Mg2CdZnSe2S2 (C2/m)

This crystal was built from Mg2CdZnO4 (C2/m; itself made from ZnO by substitution) by replacing O by S, then making a 2 + 2 superlattice of S and Se (001) planes (on the ordered crystal's own axes).

We optimised the atoms and lattice with plane-wave r2SCAN in VASP, keeping the symmetry. We then ran the hybrid HSE06 (VASP) on the result. For comparison we relaxed it with PBEsol (VASP).

Computing times, on virtual CPUs of a shared server
Method | k-points | One run
r2SCAN (VASP) | 7×7×4 | not given
r2SCAN (GPAW) | 7×7×4 | 12 min on 8 CPUs
PBEsol (VASP) | 7×7×4 | not given
GLLB-SC (GPAW) | 7×7×4 | 3.2 min on 2 CPUs
HSE06 (VASP) | 4×4×2 | not given
One run is the wall time to compute the 8-atom cell from scratch, at fixed geometry with those k-points, plus any analysis of its bands, orbitals and charges, which differs between methods.

A machine-learned potential finds that this structure, once disturbed, distorts and gains at least 16 meV per atom. The formation energy's elemental references include the S8 molecule.

The crystal is monoclinic (C2/m). Its primitive cell in POSCAR format:
Mg2CdZnSe2S2
1.0
3.7791 0 0
-1.8896 6.2909 -0.0354
0 1.1374 6.5263
Se S Mg Zn Cd
2 2 2 1 1
Direct
0.8777 0.7554 0.3879
0.1223 0.2446 0.6121
0.3686 0.7372 0.8769
0.6314 0.2628 0.1231
0.7521 0.5042 0.7672
0.2479 0.4958 0.2328
0.5 0 0.5
0 0 0

Mg has 3 S at 2.57 to 2.58 and 3 Se at 2.74 to 2.80 Å; Zn has 2 S at 2.76 and 4 Se at 2.62 Å; Cd has 4 S at 2.72 and 2 Se at 2.77 Å.

Property | r2SCAN | HSE06 | PBEsol
Band gap (eV) | 1.10 | 1.49 | 0.54
Formation energy (eV/atom) | −1.075 | n/a | −0.902
Volume per atom (Å³) | 19.41 | n/a | 19.05
Harmonic-mean electron mass (m_e) | 0.284 | n/a | 0.262
Harmonic-mean hole mass (m_e) | 0.49 | n/a | 0.45

In r2SCAN the gap is indirect; the valence edge is mainly Se p; the conduction edge is mainly Zn s, Cd s and Mg s.

At 0 K, the machine-learned potential MACE-MPA-0+D3(BJ) finds a vibration that is very soft or unstable.